Relaxed structures: SrFe2HfO6

In SrFe2HfO6, every Sr atom was replaced by Ca or Ba. Each began in the structure of SrFe2HfO6, and the atoms and the lattice relaxed within its symmetry.

SrFe2HfO6 (R32), spin-polarized, unstable to distortion according to a learned potential, relaxed in PBEsol (VASP):
{"group": "R32", "cell": {"a": 5.365, "c": 12.736}, "sites": [["Fe", "6c", 0, 0, 0.2526], ["Hf", "3b", 0, 0, 0.5], ["O", "9d", 0, 0.4433, 0], ["O", "9e", 0, 0.6237, 0.5], ["Sr", "3a", 0, 0, 0]]}
